Relaxed structures: Ag3PO4

In Ag3PO4, a fraction x of the P atoms was replaced by As. Every composition used one cell of 16 atoms with 2 of these sites, and the atoms and the lattice relaxed.

Ag3AsO4 (P-43n), relaxed in PBEsol (VASP):
{"group": "P-43n", "cell": {"a": 6.094}, "sites": [["Ag", "6d", 0, 0.5, 0.25], ["As", "2a", 0, 0, 0], ["O", "8e", 0.164, 0.164, 0.836]]}
